Relaxed structures: Sc6NiTe2

In Sc6NiTe2, one Te atom in 6 was replaced by Se or Br. All runs used one cell of 27 atoms, in which the atoms and the lattice relaxed.

Sc6NiTe2 (P31m), relaxed in PBEsol (VASP):
{"group": "P31m", "cell": {"a": 7.687, "c": 3.681}, "sites": [["Ni", "1a", 0, 0, 0.9998], ["Sc", "3c", 0, 0.3935, 0], ["Sc", "3c", 0, 0.7612, 0.5], ["Te", "2b", "1/3", "2/3", 0.5]]}

Se substituting for Te in Sc6NiTe2 (P31m), 1 in 6, relaxed in PBEsol (VASP):
{"group": "R3", "cell": {"a": 13.243, "c": 10.988}, "sites": [["Ni", "9b", 0.0034, 0.6684, 0.6667], ["Sc", "9b", 0.0679, 0.1971, 0.3299], ["Sc", "9b", 0.0687, 0.1974, 0.0041], ["Sc", "9b", 0.0723, 0.2033, 0.6661], ["Sc", "9b", 0.1592, 0.7464, 0.4981], ["Sc", "9b", 0.1593, 0.7474, 0.1661], ["Sc", "9b", 0.1617, 0.7452, 0.8357], ["Se", "3a", 0, 0, 0.1669], ["Te", "3a", 0, 0, 0.4998], ["Te", "3a", 0, 0, 0.8334], ["Te", "9b", 0, 0.3326, 0.8333]]}

Br substituting for Te in Sc6NiTe2 (P31m), 1 in 6, relaxed in PBEsol (VASP):
{"group": "R3", "cell": {"a": 13.316, "c": 10.928}, "sites": [["Br", "3a", 0, 0, 0.1667], ["Ni", "9b", 0.0004, 0.6676, 0.6667], ["Sc", "9b", 0.0693, 0.2015, 0.0009], ["Sc", "9b", 0.07, 0.2021, 0.3327], ["Sc", "9b", 0.0712, 0.2025, 0.6665], ["Sc", "9b", 0.1595, 0.7458, 0.5011], ["Sc", "9b", 0.1596, 0.7472, 0.1651], ["Sc", "9b", 0.1602, 0.7466, 0.8338], ["Te", "3a", 0, 0, 0.4977], ["Te", "3a", 0, 0, 0.8352], ["Te", "9b", 0.0008, 0.3338, 0.5]]}
